Relaxed structures: As2O3

In a sheet of As2O3, every O atom was replaced by S or Se. Each began in the structure of As2O3, and the atoms and the in-plane lattice relaxed within its symmetry.

A sheet of As2O3, relaxed in PBEsol:
10
Lattice="4.5033 0.0369 0 -0.4195 5.3637 0 0 0 16.9274" pbc="T T F"
As 4.025 3.955 6.496
O 1.242 4.454 6.541
O 3.905 0.229 7.037
As 2.169 0.717 7.183
O 3.951 2.989 8.006
O 1.91 0.288 8.921
As 4.211 3.417 9.744
O 1.444 2.893 9.89
As 1.983 1.254 10.431
O 3.704 1.791 10.387

A sheet of As2S3, relaxed in PBEsol:
10
Lattice="5.3184 0.0357 0 -0.5123 6.5141 0 0 0 17.9351" pbc="T T F"
S 1.582 5.368 6.523
As 4.651 4.93 6.602
S 4.774 0.481 7.407
As 2.495 0.826 7.579
S 4.521 3.354 8.234
S 2.118 0.079 9.701
As 4.899 4.101 10.356
S 1.858 3.721 10.528
As 2.248 1.656 11.333
S 4.497 2.129 11.412

A sheet of As2Se3, unstable to distortion according to a learned potential, relaxed in PBEsol:
10
Lattice="5.599 -0.0125 0 -0.5969 6.7786 0 0 0 18.2411" pbc="T T F"
Se 1.627 5.542 6.489
As 4.833 5.078 6.643
Se 5.071 0.508 7.509
As 2.655 0.843 7.625
Se 4.659 3.415 8.381
Se 2.158 0.032 9.86
As 5.156 4.226 10.616
Se 1.973 3.904 10.732
As 2.332 1.695 11.598
Se 4.725 2.147 11.752
